Relaxed structures: Y2ScInN4

Biaxial strain was applied to Y2ScInN4 in the (001) plane. Positive strain is tensile. The atoms and the rest of the lattice relaxed, so that the only stress is the imposed one.

Y2ScInN4 (P4/mmm), relaxed in optB86b-vdW (VASP):
{"group": "P4/mmm", "cell": {"a": 4.761, "c": 4.738}, "sites": [["In", "1d", 0.5, 0.5, 0.5], ["N", "1a", 0, 0, 0], ["N", "1c", 0.5, 0.5, 0], ["N", "2e", 0, 0.5, 0.5], ["Sc", "1b", 0, 0, 0.5], ["Y", "2f", 0, 0.5, 0]]}

Y2ScInN4 (P4/mmm), relaxed in r2SCAN+D3(BJ) (our DFT code):
{"group": "P4/mmm", "cell": {"a": 4.747, "c": 4.725}, "sites": [["In", "1d", 0.5, 0.5, 0.5], ["N", "1a", 0, 0, 0], ["N", "1c", 0.5, 0.5, 0], ["N", "2e", 0, 0.5, 0.5], ["Sc", "1b", 0, 0, 0.5], ["Y", "2f", 0, 0.5, 0]]}

Y2ScInN4 (P4/mmm), relaxed in LDA (SIESTA):
{"group": "P4/mmm", "cell": {"a": 4.71, "c": 4.691}, "sites": [["In", "1d", 0.5, 0.5, 0.5], ["N", "1a", 0, 0, 0], ["N", "1c", 0.5, 0.5, 0], ["N", "2e", 0, 0.5, 0.5], ["Sc", "1b", 0, 0, 0.5], ["Y", "2f", 0, 0.5, 0]]}

Y2ScInN4 (P4/mmm), -1.5% biaxial strain in the (001) plane, relaxed in optB86b-vdW (VASP):
{"group": "P4/mmm", "cell": {"a": 4.69, "c": 4.779}, "sites": [["In", "1d", 0.5, 0.5, 0.5], ["N", "1a", 0, 0, 0], ["N", "1c", 0.5, 0.5, 0], ["N", "2e", 0, 0.5, 0.5], ["Sc", "1b", 0, 0, 0.5], ["Y", "2f", 0, 0.5, 0]]}

Y2ScInN4 (P4/mmm), -1.5% biaxial strain in the (001) plane, relaxed in vdW-DF3-opt1 (Quantum ESPRESSO):
{"group": "P4/mmm", "cell": {"a": 4.675, "c": 4.764}, "sites": [["In", "1d", 0.5, 0.5, 0.5], ["N", "1a", 0, 0, 0], ["N", "1c", 0.5, 0.5, 0], ["N", "2e", 0, 0.5, 0.5], ["Sc", "1b", 0, 0, 0.5], ["Y", "2f", 0, 0.5, 0]]}

Y2ScInN4 (P4/mmm), -1.5% biaxial strain in the (001) plane, relaxed in r2SCAN+D3(BJ) (our DFT code):
{"group": "P4/mmm", "cell": {"a": 4.676, "c": 4.766}, "sites": [["In", "1d", 0.5, 0.5, 0.5], ["N", "1a", 0, 0, 0], ["N", "1c", 0.5, 0.5, 0], ["N", "2e", 0, 0.5, 0.5], ["Sc", "1b", 0, 0, 0.5], ["Y", "2f", 0, 0.5, 0]]}

Y2ScInN4 (P4/mmm), -1.5% biaxial strain in the (001) plane, relaxed in LDA (SIESTA):
{"group": "P4/mmm", "cell": {"a": 4.64, "c": 4.728}, "sites": [["In", "1d", 0.5, 0.5, 0.5], ["N", "1a", 0, 0, 0], ["N", "1c", 0.5, 0.5, 0], ["N", "2e", 0, 0.5, 0.5], ["Sc", "1b", 0, 0, 0.5], ["Y", "2f", 0, 0.5, 0]]}

Y2ScInN4 (P4/mmm), +1.5% biaxial strain in the (001) plane, relaxed in r2SCAN (our DFT code):
{"group": "P4/mmm", "cell": {"a": 4.836, "c": 4.7}, "sites": [["In", "1d", 0.5, 0.5, 0.5], ["N", "1a", 0, 0, 0], ["N", "1c", 0.5, 0.5, 0], ["N", "2e", 0, 0.5, 0.5], ["Sc", "1b", 0, 0, 0.5], ["Y", "2f", 0, 0.5, 0]]}

Y2ScInN4 (P4/mmm), +1.5% biaxial strain in the (001) plane, relaxed in PBEsol (our DFT code):
{"group": "P4/mmm", "cell": {"a": 4.807, "c": 4.674}, "sites": [["In", "1d", 0.5, 0.5, 0.5], ["N", "1a", 0, 0, 0], ["N", "1c", 0.5, 0.5, 0], ["N", "2e", 0, 0.5, 0.5], ["Sc", "1b", 0, 0, 0.5], ["Y", "2f", 0, 0.5, 0]]}

Y2ScInN4 (P4/mmm), +1.5% biaxial strain in the (001) plane, relaxed in optB86b-vdW (VASP):
{"group": "P4/mmm", "cell": {"a": 4.833, "c": 4.7}, "sites": [["In", "1d", 0.5, 0.5, 0.5], ["N", "1a", 0, 0, 0], ["N", "1c", 0.5, 0.5, 0], ["N", "2e", 0, 0.5, 0.5], ["Sc", "1b", 0, 0, 0.5], ["Y", "2f", 0, 0.5, 0]]}

Y2ScInN4 (P4/mmm), +1.5% biaxial strain in the (001) plane, relaxed in vdW-DF3-opt1 (Quantum ESPRESSO):
{"group": "P4/mmm", "cell": {"a": 4.818, "c": 4.685}, "sites": [["In", "1d", 0.5, 0.5, 0.5], ["N", "1a", 0, 0, 0], ["N", "1c", 0.5, 0.5, 0], ["N", "2e", 0, 0.5, 0.5], ["Sc", "1b", 0, 0, 0.5], ["Y", "2f", 0, 0.5, 0]]}

Y2ScInN4 (P4/mmm), +1.5% biaxial strain in the (001) plane, relaxed in r2SCAN+D3(BJ) (our DFT code):
{"group": "P4/mmm", "cell": {"a": 4.818, "c": 4.686}, "sites": [["In", "1d", 0.5, 0.5, 0.5], ["N", "1a", 0, 0, 0], ["N", "1c", 0.5, 0.5, 0], ["N", "2e", 0, 0.5, 0.5], ["Sc", "1b", 0, 0, 0.5], ["Y", "2f", 0, 0.5, 0]]}

Y2ScInN4 (P4/mmm), +1.5% biaxial strain in the (001) plane, relaxed in HSE06 (our DFT code):
{"group": "P4/mmm", "cell": {"a": 4.821, "c": 4.685}, "sites": [["In", "1d", 0.5, 0.5, 0.5], ["N", "1a", 0, 0, 0], ["N", "1c", 0.5, 0.5, 0], ["N", "2e", 0, 0.5, 0.5], ["Sc", "1b", 0, 0, 0.5], ["Y", "2f", 0, 0.5, 0]]}

Y2ScInN4 (P4/mmm), +1.5% biaxial strain in the (001) plane, relaxed in LDA (SIESTA):
{"group": "P4/mmm", "cell": {"a": 4.781, "c": 4.653}, "sites": [["In", "1d", 0.5, 0.5, 0.5], ["N", "1a", 0, 0, 0], ["N", "1c", 0.5, 0.5, 0], ["N", "2e", 0, 0.5, 0.5], ["Sc", "1b", 0, 0, 0.5], ["Y", "2f", 0, 0.5, 0]]}

Y2ScInN4 (P4/mmm), +3% biaxial strain in the (001) plane, relaxed in r2SCAN (our DFT code):
{"group": "P4/mmm", "cell": {"a": 4.907, "c": 4.663}, "sites": [["In", "1d", 0.5, 0.5, 0.5], ["N", "1a", 0, 0, 0], ["N", "1c", 0.5, 0.5, 0], ["N", "2e", 0, 0.5, 0.5], ["Sc", "1b", 0, 0, 0.5], ["Y", "2f", 0, 0.5, 0]]}

Y2ScInN4 (P4/mmm), +3% biaxial strain in the (001) plane, relaxed in PBEsol (our DFT code):
{"group": "P4/mmm", "cell": {"a": 4.878, "c": 4.639}, "sites": [["In", "1d", 0.5, 0.5, 0.5], ["N", "1a", 0, 0, 0], ["N", "1c", 0.5, 0.5, 0], ["N", "2e", 0, 0.5, 0.5], ["Sc", "1b", 0, 0, 0.5], ["Y", "2f", 0, 0.5, 0]]}

Y2ScInN4 (P4/mmm), +3% biaxial strain in the (001) plane, relaxed in optB86b-vdW (VASP):
{"group": "P4/mmm", "cell": {"a": 4.904, "c": 4.665}, "sites": [["In", "1d", 0.5, 0.5, 0.5], ["N", "1a", 0, 0, 0], ["N", "1c", 0.5, 0.5, 0], ["N", "2e", 0, 0.5, 0.5], ["Sc", "1b", 0, 0, 0.5], ["Y", "2f", 0, 0.5, 0]]}

Y2ScInN4 (P4/mmm), +3% biaxial strain in the (001) plane, relaxed in vdW-DF3-opt1 (Quantum ESPRESSO):
{"group": "P4/mmm", "cell": {"a": 4.889, "c": 4.649}, "sites": [["In", "1d", 0.5, 0.5, 0.5], ["N", "1a", 0, 0, 0], ["N", "1c", 0.5, 0.5, 0], ["N", "2e", 0, 0.5, 0.5], ["Sc", "1b", 0, 0, 0.5], ["Y", "2f", 0, 0.5, 0]]}

Y2ScInN4 (P4/mmm), +3% biaxial strain in the (001) plane, relaxed in r2SCAN+D3(BJ) (our DFT code):
{"group": "P4/mmm", "cell": {"a": 4.89, "c": 4.65}, "sites": [["In", "1d", 0.5, 0.5, 0.5], ["N", "1a", 0, 0, 0], ["N", "1c", 0.5, 0.5, 0], ["N", "2e", 0, 0.5, 0.5], ["Sc", "1b", 0, 0, 0.5], ["Y", "2f", 0, 0.5, 0]]}

Y2ScInN4 (P4/mmm), +3% biaxial strain in the (001) plane, relaxed in HSE06 (our DFT code):
{"group": "P4/mmm", "cell": {"a": 4.892, "c": 4.645}, "sites": [["In", "1d", 0.5, 0.5, 0.5], ["N", "1a", 0, 0, 0], ["N", "1c", 0.5, 0.5, 0], ["N", "2e", 0, 0.5, 0.5], ["Sc", "1b", 0, 0, 0.5], ["Y", "2f", 0, 0.5, 0]]}

Y2ScInN4 (P4/mmm), +3% biaxial strain in the (001) plane, relaxed in LDA (SIESTA):
{"group": "P4/mmm", "cell": {"a": 4.852, "c": 4.617}, "sites": [["In", "1d", 0.5, 0.5, 0.5], ["N", "1a", 0, 0, 0], ["N", "1c", 0.5, 0.5, 0], ["N", "2e", 0, 0.5, 0.5], ["Sc", "1b", 0, 0, 0.5], ["Y", "2f", 0, 0.5, 0]]}

Y2ScInN4 (P4/mmm), +3% biaxial strain in the (001) plane, other dimensions held, relaxed in r2SCAN (our DFT code):
{"group": "P4/mmm", "cell": {"a": 4.907, "c": 4.741}, "sites": [["In", "1d", 0.5, 0.5, 0.5], ["N", "1a", 0, 0, 0], ["N", "1c", 0.5, 0.5, 0], ["N", "2e", 0, 0.5, 0.5], ["Sc", "1b", 0, 0, 0.5], ["Y", "2f", 0, 0.5, 0]]}

Y2ScInN4 (P4/mmm), +3% biaxial strain in the (001) plane, other dimensions held, relaxed in PBEsol (our DFT code):
{"group": "P4/mmm", "cell": {"a": 4.878, "c": 4.713}, "sites": [["In", "1d", 0.5, 0.5, 0.5], ["N", "1a", 0, 0, 0], ["N", "1c", 0.5, 0.5, 0], ["N", "2e", 0, 0.5, 0.5], ["Sc", "1b", 0, 0, 0.5], ["Y", "2f", 0, 0.5, 0]]}

Y2ScInN4 (P4/mmm), +3% biaxial strain in the (001) plane, other dimensions held, relaxed in optB86b-vdW (VASP):
{"group": "P4/mmm", "cell": {"a": 4.904, "c": 4.738}, "sites": [["In", "1d", 0.5, 0.5, 0.5], ["N", "1a", 0, 0, 0], ["N", "1c", 0.5, 0.5, 0], ["N", "2e", 0, 0.5, 0.5], ["Sc", "1b", 0, 0, 0.5], ["Y", "2f", 0, 0.5, 0]]}

Y2ScInN4 (P4/mmm), +3% biaxial strain in the (001) plane, other dimensions held, relaxed in vdW-DF3-opt1 (Quantum ESPRESSO):
{"group": "P4/mmm", "cell": {"a": 4.889, "c": 4.723}, "sites": [["In", "1d", 0.5, 0.5, 0.5], ["N", "1a", 0, 0, 0], ["N", "1c", 0.5, 0.5, 0], ["N", "2e", 0, 0.5, 0.5], ["Sc", "1b", 0, 0, 0.5], ["Y", "2f", 0, 0.5, 0]]}

Y2ScInN4 (P4/mmm), +3% biaxial strain in the (001) plane, other dimensions held, relaxed in r2SCAN+D3(BJ) (our DFT code):
{"group": "P4/mmm", "cell": {"a": 4.89, "c": 4.725}, "sites": [["In", "1d", 0.5, 0.5, 0.5], ["N", "1a", 0, 0, 0], ["N", "1c", 0.5, 0.5, 0], ["N", "2e", 0, 0.5, 0.5], ["Sc", "1b", 0, 0, 0.5], ["Y", "2f", 0, 0.5, 0]]}

Y2ScInN4 (P4/mmm), +3% biaxial strain in the (001) plane, other dimensions held, relaxed in HSE06 (our DFT code):
{"group": "P4/mmm", "cell": {"a": 4.892, "c": 4.726}, "sites": [["In", "1d", 0.5, 0.5, 0.5], ["N", "1a", 0, 0, 0], ["N", "1c", 0.5, 0.5, 0], ["N", "2e", 0, 0.5, 0.5], ["Sc", "1b", 0, 0, 0.5], ["Y", "2f", 0, 0.5, 0]]}

Y2ScInN4 (P4/mmm), +3% biaxial strain in the (001) plane, other dimensions held, relaxed in LDA (SIESTA):
{"group": "P4/mmm", "cell": {"a": 4.852, "c": 4.691}, "sites": [["In", "1d", 0.5, 0.5, 0.5], ["N", "1a", 0, 0, 0], ["N", "1c", 0.5, 0.5, 0], ["N", "2e", 0, 0.5, 0.5], ["Sc", "1b", 0, 0, 0.5], ["Y", "2f", 0, 0.5, 0]]}
